Cu4AlSn (P21/c)

Cu4AlSn was built from Pd2Al (Pnma) by replacing Pd by Cu, then making a 2 + 2 superlattice of Al and Sn (010) planes.

How was it computed?
Structure relaxed by PBEsol in the program VASP. Relaxed separately: the machine-learned potential PET-OMAD-S.

Computing times, on virtual CPUs of a shared Intel Xeon server
Method | k-points | One run
PBEsol (VASP) | 6×4×4 | not given
r2SCAN (GPAW) | 6×4×4 | 13 min on 8 CPUs
PET-OMAD-S | n/a | under 1 s on 1 CPU
One run is the wall time to compute the 24-atom cell from scratch, at fixed geometry with those k-points, plus any analysis of its bands, orbitals and charges, which differs between methods.

The density of states is a broadened average over interpolated bands, and can be 20% or more from the value at the Fermi level itself.

What does the calculation predict?
Property | Method and value
Formation energy (eV/atom) | PBEsol gives −0.045, PET-OMAD-S gives −0.069
Volume per atom (Å³) | PBEsol gives 13.73, PET-OMAD-S gives 13.96
Bulk modulus (GPa) | PET-OMAD-S gives 108
Density of states within 0.4 eV of E_F (states/eV per atom) | PBEsol gives 0.29

It has no band gap in PBEsol.

What is known of its stability?
At 0 K, PET-OMAD-S finds no imaginary vibration in a supercell of 48 atoms.

Where are the atoms?
data_Cu4AlSn
_symmetry_space_group_name_H-M 'P21/c'
_symmetry_Int_Tables_number 14
_cell_length_a 7.78
_cell_length_b 7.993
_cell_length_c 5.301
_cell_angle_alpha 90
_cell_angle_beta 91.17
_cell_angle_gamma 90
loop_
_atom_site_label
_atom_site_fract_x
_atom_site_fract_y
_atom_site_fract_z
Sn1 0.1293 0.6017 0.3472
Al1 0.3833 0.0963 0.1401
Cu1 0.1451 0.256 0.3762
Cu2 0.6106 0.2606 0.3856
Cu3 0.1434 0.9379 0.3554
Cu4 0.3835 0.4203 0.1253